Relaxed structures: Ti4MoSi3

One point defect at a time was put into Ti4MoSi3: Si vacancy (next to 1 Mo, 3 Si and 8 Ti); Ti vacancy; H interstitial. The perfect cell has 32 atoms. Its lattice was held, and the atoms relaxed.

Ti4MoSi3 (Cmmm), relaxed in r2SCAN+D3(BJ):
{"group": "Cmmm", "cell": {"a": 5.607, "b": 11.552, "c": 3.57}, "sites": [["Mo", "2d", 0, 0, 0.5], ["Si", "2c", 0, 0.5, 0.5], ["Si", "4j", 0, 0.2396, 0.5], ["Ti", "8p", 0.2432, 0.372, 0]]}

A neutral Si vacancy (next to 1 Mo, 3 Si and 8 Ti) in Ti4MoSi3 (Cmmm), 32-atom cell, relaxed in r2SCAN:
31
Lattice="3.2508 -3.5936 5.586 -2.3729 3.5936 6.0117 -5.6237 -7.1871 0.4257" pbc="T T T"
Ti -4.097 -7.139 1.764
Ti -4.087 -3.643 1.78
Si 0.211 -1.797 2.789
Si -5.432 -5.389 3.182
Si -2.575 -1.884 3.249
Ti 1.704 -3.584 4.214
Ti -1.057 -7.091 4.413
Ti -1.054 -3.689 4.417
Ti -1.05 -0.009 4.422
Ti -3.917 -7.092 4.633
Ti -3.914 -3.69 4.629
Si 0.453 -5.402 5.819
Si 0.437 -1.797 5.768
Mo -2.393 -8.946 6
Mo -2.355 -1.835 5.997
Mo -2.374 1.797 6.003
Mo -2.368 -5.39 6.076
Si -5.196 -5.379 6.247
Si -5.184 -1.797 6.24
Ti 1.907 -3.613 7.18
Ti -0.796 -3.614 7.404
Ti -0.804 0.019 7.385
Ti -3.722 -7.167 7.625
Ti -3.688 -3.544 7.582
Ti -3.681 -0.048 7.565
Si -2.16 -5.39 8.823
Si -2.148 -1.798 8.765
Si 0.668 -1.797 8.826
Si -4.962 -5.304 9.262
Ti -0.676 -3.607 10.22
Ti -3.417 -7.173 10.427

A neutral Si vacancy (next to 1 Mo, 3 Si and 8 Ti) in Ti4MoSi3 (Cmmm), 32-atom cell, relaxed in PBEsol:
31
Lattice="3.2375 -3.5599 5.5454 -2.3658 3.5599 5.9696 -5.6032 -7.1198 0.4242" pbc="T T T"
Ti -4.074 -7.065 1.759
Ti -4.062 -3.611 1.772
Si 0.209 -1.78 2.767
Si -5.417 -5.335 3.157
Si -2.562 -1.855 3.23
Ti 1.691 -3.559 4.189
Ti -1.062 -7.021 4.377
Ti -1.06 -3.663 4.382
Ti -1.041 -0.001 4.396
Ti -3.896 -7.017 4.596
Ti -3.895 -3.658 4.591
Si 0.433 -1.78 5.718
Si 0.451 -5.356 5.784
Mo -2.385 -8.861 5.957
Mo -2.361 -5.34 6.036
Mo -2.348 -1.818 5.955
Mo -2.366 1.78 5.967
Si -5.178 -5.323 6.21
Si -5.168 -1.78 6.175
Ti 1.897 -3.574 7.128
Ti -0.794 -3.58 7.346
Ti -0.802 0.015 7.332
Ti -3.686 -3.509 7.534
Ti -3.677 -0.055 7.52
Ti -3.713 -7.1 7.566
Si -2.139 -1.785 8.7
Si -2.154 -5.34 8.762
Si 0.664 -1.78 8.766
Si -4.949 -5.265 9.201
Ti -0.679 -3.568 10.151
Ti -3.404 -7.111 10.357

A neutral Si vacancy (next to 1 Mo, 3 Si and 8 Ti) in Ti4MoSi3 (Cmmm), 32-atom cell, relaxed in r2SCAN+D3(BJ):
31
Lattice="3.2313 -3.5704 5.5479 -2.3593 3.5704 5.9711 -5.5906 -7.1407 0.4232" pbc="T T T"
Ti -4.07 -7.086 1.759
Ti -4.059 -3.624 1.77
Si 0.21 -1.785 2.778
Si -5.404 -5.353 3.167
Si -2.558 -1.868 3.22
Ti 1.692 -3.565 4.187
Ti -1.055 -7.045 4.378
Ti -1.051 -3.669 4.384
Ti -1.043 -0.005 4.394
Ti -3.891 -7.042 4.599
Ti -3.889 -3.666 4.593
Si 0.433 -1.785 5.725
Si 0.451 -5.371 5.784
Mo -2.379 -8.889 5.958
Mo -2.355 -5.356 6.033
Mo -2.342 -1.822 5.956
Mo -2.36 1.785 5.966
Si -5.166 -5.34 6.209
Si -5.154 -1.785 6.188
Ti 1.896 -3.588 7.132
Ti -0.801 0.018 7.336
Ti -0.792 -3.591 7.35
Ti -3.671 -3.517 7.534
Ti -3.662 -0.054 7.521
Ti -3.701 -7.121 7.57
Si -2.13 -1.788 8.712
Si -2.148 -5.356 8.768
Si 0.663 -1.785 8.76
Si -4.936 -5.273 9.193
Ti -0.672 -3.583 10.15
Ti -3.398 -7.128 10.357

A neutral Ti vacancy in Ti4MoSi3 (Cmmm), 32-atom cell, relaxed in r2SCAN:
31
Lattice="3.2508 -3.5936 5.586 -2.3729 3.5936 6.0117 -5.6237 -7.1871 0.4257" pbc="T T T"
Ti -1.31 -3.501 1.623
Ti -1.342 -0.015 1.629
Ti -4.056 -3.59 1.806
Si 0.303 -1.742 2.75
Si -5.34 -5.433 3.189
Si -2.628 -5.324 3.263
Si -2.659 -1.798 3.289
Ti 1.658 -3.609 4.229
Ti -1.066 -3.582 4.443
Ti -1.042 0.001 4.42
Ti -3.896 -7.203 4.61
Ti -3.927 -3.588 4.776
Ti -6.638 -3.593 4.852
Si 0.396 -5.403 5.798
Si 0.431 -1.82 5.823
Mo -2.348 -9.008 6.018
Mo -2.386 -5.429 6.032
Mo -2.402 -1.79 6.039
Mo -2.35 1.84 6.031
Si -5.197 -1.699 6.15
Si -5.154 -5.452 6.215
Ti -0.904 -3.613 7.363
Ti -0.82 -0.016 7.37
Ti -3.696 -7.271 7.626
Ti -6.197 -3.556 7.735
Si -2.223 -1.808 8.747
Si -2.177 -5.401 8.777
Si 0.652 -1.794 8.844
Si -4.995 -5.456 9.243
Ti -0.702 -3.556 10.216
Ti -3.461 -3.597 10.279

A neutral Ti vacancy in Ti4MoSi3 (Cmmm), 32-atom cell, relaxed in PBEsol:
31
Lattice="3.2375 -3.5599 5.5454 -2.3658 3.5599 5.9696 -5.6032 -7.1198 0.4242" pbc="T T T"
Ti -1.312 -3.463 1.605
Ti -1.345 -0.012 1.609
Ti -4.049 -3.551 1.8
Si 0.288 -1.724 2.73
Si -5.324 -5.385 3.169
Si -2.605 -5.277 3.231
Si -2.64 -1.779 3.265
Ti 1.656 -3.576 4.193
Ti -1.055 -3.549 4.408
Ti -1.031 0.004 4.391
Ti -3.874 -7.136 4.581
Ti -3.913 -3.551 4.744
Ti -6.603 -3.562 4.828
Si 0.391 -5.354 5.752
Si 0.426 -1.8 5.769
Mo -2.342 -8.929 5.976
Mo -2.381 -5.372 5.99
Mo -2.394 -1.771 5.993
Mo -2.343 1.822 5.985
Si -5.17 -1.687 6.136
Si -5.125 -5.398 6.191
Ti -0.903 -3.576 7.311
Ti -0.825 -0.018 7.32
Ti -3.686 -7.213 7.568
Ti -6.19 -3.529 7.693
Si -2.204 -5.339 8.702
Si -2.241 -1.801 8.676
Si 0.653 -1.778 8.785
Si -4.952 -5.403 9.168
Ti -0.704 -3.527 10.139
Ti -3.451 -3.563 10.225

A neutral Ti vacancy in Ti4MoSi3 (Cmmm), 32-atom cell, relaxed in r2SCAN+D3(BJ):
31
Lattice="3.2313 -3.5704 5.5479 -2.3593 3.5704 5.9711 -5.5906 -7.1407 0.4232" pbc="T T T"
Ti -1.304 -3.478 1.611
Ti -1.334 -0.015 1.616
Ti -4.036 -3.565 1.796
Si 0.297 -1.731 2.738
Si -5.31 -5.399 3.174
Si -2.606 -5.292 3.231
Si -2.641 -1.785 3.26
Ti 1.652 -3.585 4.196
Ti -1.058 -3.558 4.411
Ti -1.034 0.001 4.392
Ti -3.871 -7.156 4.58
Ti -3.905 -3.565 4.741
Ti -6.598 -3.572 4.819
Si 0.393 -5.367 5.757
Si 0.427 -1.809 5.78
Mo -2.334 -8.951 5.977
Mo -2.375 -5.389 5.993
Mo -2.39 -1.782 6
Mo -2.336 1.829 5.989
Si -5.163 -1.691 6.116
Si -5.121 -5.413 6.18
Ti -0.902 -3.588 7.318
Ti -0.819 -0.017 7.322
Ti -3.675 -7.227 7.572
Ti -6.162 -3.534 7.687
Si -2.175 -5.363 8.72
Si -2.217 -1.798 8.693
Si 0.648 -1.785 8.777
Si -4.956 -5.417 9.168
Ti -0.697 -3.535 10.147
Ti -3.441 -3.573 10.212

A neutral H interstitial in Ti4MoSi3 (Cmmm), 32-atom cell, relaxed in r2SCAN:
{"group": "C2/m", "cell": {"a": 9.136, "b": 11.631, "c": 9.136, "beta": 103.76}, "sites": [["H", "2c", 0, 0, 0.5], ["Mo", "4i", 0.1221, 0.5, 0.876], ["Mo", "4i", 0.1415, 0, 0.3592], ["Si", "4i", 0.1159, 0, 0.8711], ["Si", "4i", 0.1265, 0.5, 0.3829], ["Si", "8j", 0.1171, 0.26, 0.873], ["Si", "8j", 0.1289, 0.2363, 0.3731], ["Ti", "8j", 0.116, 0.3672, 0.6246], ["Ti", "8j", 0.1238, 0.1231, 0.623], ["Ti", "8j", 0.1276, 0.1298, 0.1155], ["Ti", "8j", 0.1344, 0.3737, 0.1317]]}

A neutral H interstitial in Ti4MoSi3 (Cmmm), 32-atom cell, relaxed in PBEsol:
{"group": "C2/m", "cell": {"a": 9.07, "b": 11.548, "c": 9.07, "beta": 103.44}, "sites": [["H", "2b", 0, 0.5, 0], ["Mo", "4i", 0.122, 0, 0.376], ["Mo", "4i", 0.1417, 0.5, 0.8591], ["Si", "4i", 0.1158, 0.5, 0.3712], ["Si", "4i", 0.127, 0, 0.8825], ["Si", "8j", 0.1173, 0.2396, 0.3734], ["Si", "8j", 0.1297, 0.2637, 0.8736], ["Ti", "8j", 0.1154, 0.1326, 0.1243], ["Ti", "8j", 0.1236, 0.3767, 0.1234], ["Ti", "8j", 0.1275, 0.3703, 0.6154], ["Ti", "8j", 0.1348, 0.126, 0.6318]]}

A neutral H interstitial in Ti4MoSi3 (Cmmm), 32-atom cell, relaxed in r2SCAN+D3(BJ):
{"group": "C2/m", "cell": {"a": 9.079, "b": 11.552, "c": 9.079, "beta": 103.73}, "sites": [["H", "2b", 0, 0.5, 0], ["Mo", "4i", 0.1223, 0, 0.3758], ["Mo", "4i", 0.1409, 0.5, 0.8598], ["Si", "4i", 0.1165, 0.5, 0.3714], ["Si", "4i", 0.1265, 0, 0.8821], ["Si", "8j", 0.1175, 0.2405, 0.3729], ["Si", "8j", 0.1289, 0.263, 0.8735], ["Ti", "8j", 0.1161, 0.1326, 0.1244], ["Ti", "8j", 0.1241, 0.3764, 0.1235], ["Ti", "8j", 0.1274, 0.3702, 0.6158], ["Ti", "8j", 0.134, 0.1264, 0.6313]]}
